Relaxed structures: Sn2Si3C2Ge3

One point defect at a time was put into Sn2Si3C2Ge3: Sn-on-Ge antisite (next to 3 Si); Sn vacancy (4-fold site); Ge-on-Sn antisite (4-fold site). The perfect cell has 30 atoms. Its lattice was held, and the atoms relaxed.

Sn2Si3C2Ge3 (Cm), relaxed in LDA:
{"group": "Cm", "cell": {"a": 6.41, "b": 3.701, "c": 15.761, "beta": 97.79}, "sites": [["C", "2a", 0.0569, 0.5, 0.6706], ["C", "2a", 0.3431, 0, 0.0297], ["Ge", "2a", 0.1531, 0, 0.4591], ["Ge", "2a", 0.251, 0.5, 0.2529], ["Ge", "2a", 0.4494, 0.5, 0.8483], ["Si", "2a", 0.0971, 0.5, 0.7912], ["Si", "2a", 0.301, 0.5, 0.4028], ["Si", "2a", 0.4996, 0.5, 0.9992], ["Sn", "2a", 0.209, 0, 0.6271], ["Sn", "2a", 0.3897, 0, 0.1689]]}

A neutral Sn-on-Ge antisite (next to 3 Si) in Sn2Si3C2Ge3 (Cm), 30-atom cell, relaxed in LDA:
30
Lattice="-5.5516 -3.2052 0 -5.5516 3.2052 0 1.8505 -1.0684 -15.6153" pbc="T T T"
C -3.701 -2.161 -15.168
C -5.531 1.081 -15.168
C -1.873 1.081 -15.162
Sn -3.7 -2.146 -13.003
Sn -5.543 1.072 -13.003
Sn -1.86 1.074 -12.998
Ge -7.387 0.01 -11.703
Ge -3.703 -0.018 -11.703
Ge -0.014 0.008 -11.706
Si -3.701 -0.137 -9.389
Si -7.283 0.068 -9.389
Si -0.117 0.068 -9.392
Sn -3.701 2.137 -8.461
Ge -5.551 -1.07 -8.42
Ge -1.849 -1.068 -8.42
Sn -5.552 -1.069 -5.793
Sn -1.85 -1.068 -5.793
Sn -3.701 2.137 -5.733
C -3.7 -2.126 -5.108
C -5.561 1.062 -5.108
C -1.842 1.064 -5.108
Si -3.701 -2.127 -3.231
Si -5.56 1.063 -3.231
Si -1.842 1.063 -3.231
Ge -7.408 -0.004 -2.352
Ge -3.701 0.007 -2.352
Ge 0.006 -0.004 -2.358
Si -7.406 -0.001 -0.009
Si -3.702 0.004 -0.009
Si -5.549 3.204 -0.019

A neutral Sn vacancy (4-fold site) in Sn2Si3C2Ge3 (Cm), 30-atom cell, relaxed in LDA:
29
Lattice="-5.5516 -3.2052 0 -5.5516 3.2052 0 1.8505 -1.0684 -15.6153" pbc="T T T"
Si -1.745 -1.129 -15.527
Si -5.545 -0.935 -15.528
Si -3.814 2.064 -15.528
C -5.554 1.07 -15.277
C -3.696 -2.128 -15.037
C -1.856 1.06 -15.037
Sn -3.698 -2.132 -12.853
Sn -1.853 1.063 -12.853
Ge 0.005 -0.583 -11.774
Ge -6.895 0.287 -11.774
Ge -4.217 0.298 -11.774
Si -7.386 0.006 -9.418
Si -3.718 0.01 -9.419
Si 0.003 -0.017 -9.418
Ge -9.248 -1.067 -8.495
Ge -5.551 -1.073 -8.495
Ge -1.855 -1.066 -8.504
Sn -9.244 -1.064 -5.86
Sn -5.551 -1.078 -5.86
Sn -1.859 -1.064 -5.871
C -5.554 1.07 -5.153
C -3.699 -2.136 -5.133
C -1.85 1.066 -5.133
Si -3.691 -2.132 -3.258
Si -5.559 1.073 -3.273
Si -1.85 1.058 -3.258
Ge -5.541 -3.203 -2.297
Ge -7.399 -0.01 -2.297
Ge -3.713 0.007 -2.297

A neutral Ge-on-Sn antisite (4-fold site) in Sn2Si3C2Ge3 (Cm), 30-atom cell, relaxed in LDA:
30
Lattice="-5.5516 -3.2052 0 -5.5516 3.2052 0 1.8505 -1.0684 -15.6153" pbc="T T T"
Si -9.236 -1.064 -15.576
Si -5.547 -1.085 -15.576
Si -1.875 -1.054 -15.577
C -3.703 -2.133 -15.113
C -1.855 1.068 -15.113
C -5.548 1.066 -14.988
Ge -5.549 1.067 -12.988
Sn -3.7 -2.137 -12.936
Sn -1.85 1.068 -12.936
Ge 0.001 -0.135 -11.75
Ge -7.284 0.067 -11.75
Ge -3.815 0.066 -11.748
Si -7.386 0.01 -9.387
Si -3.717 0.009 -9.385
Si -0.001 -0.02 -9.387
Ge -9.242 -1.062 -8.489
Ge -5.552 -1.081 -8.489
Ge -1.861 -1.063 -8.485
Sn -9.248 -1.066 -5.839
Sn -5.552 -1.074 -5.839
Sn -1.855 -1.066 -5.833
C -7.402 -2.134 -5.135
C -3.704 -2.138 -5.135
C -5.549 1.067 -5.147
Si -5.548 1.066 -3.255
Si -7.403 -2.132 -3.245
Si -3.705 -2.139 -3.245
Ge -7.401 0.01 -2.338
Ge -3.696 -0.003 -2.339
Ge -0.008 -0.006 -2.338
